Relaxed structures: CaAs

In CaAs, a fraction x of the Ca atoms was replaced by Ba. Every composition used one cell of 12 atoms with 6 of these sites, and the atoms and the lattice relaxed.

BaCa5As6 (Amm2), relaxed in PBEsol (VASP):
{"group": "Amm2", "cell": {"a": 5.899, "b": 13.77, "c": 8.034}, "sites": [["As", "4c", 0.2901, 0, 0.9844], ["As", "8f", 0.223, 0.1744, 0.5089], ["Ba", "2a", 0, 0, 0.3146], ["Ca", "2b", 0.5, 0, 0.6489], ["Ca", "4d", 0, 0.1586, 0.8399], ["Ca", "4e", 0.5, 0.1731, 0.1761]]}

BaCaAs2 (P-62m), relaxed in PBEsol (VASP):
{"group": "P-62m", "cell": {"a": 8.182, "c": 6.282}, "sites": [["As", "2e", 0, 0, 0.2892], ["As", "4h", "1/3", "2/3", 0.1965], ["Ba", "3g", 0, 0.6423, 0.5], ["Ca", "3f", 0, 0.3143, 0]]}

Ba5CaAs6 (Amm2), relaxed in PBEsol (VASP):
{"group": "Amm2", "cell": {"a": 6.398, "b": 14.819, "c": 8.422}, "sites": [["As", "4c", 0.3037, 0, 0.0126], ["As", "8f", 0.1967, 0.159, 0.4909], ["Ba", "2b", 0.5, 0, 0.6438], ["Ba", "4d", 0, 0.1543, 0.8485], ["Ba", "4e", 0.5, 0.1794, 0.1775], ["Ca", "2a", 0, 0, 0.3152]]}

BaAs (P-62m), relaxed in PBEsol (VASP):
{"group": "P-62m", "cell": {"a": 8.651, "c": 6.453}, "sites": [["As", "2e", 0, 0, 0.3081], ["As", "4h", "1/3", "2/3", 0.1975], ["Ba", "3f", 0, 0.3078, 0], ["Ba", "3g", 0, 0.6436, 0.5]]}
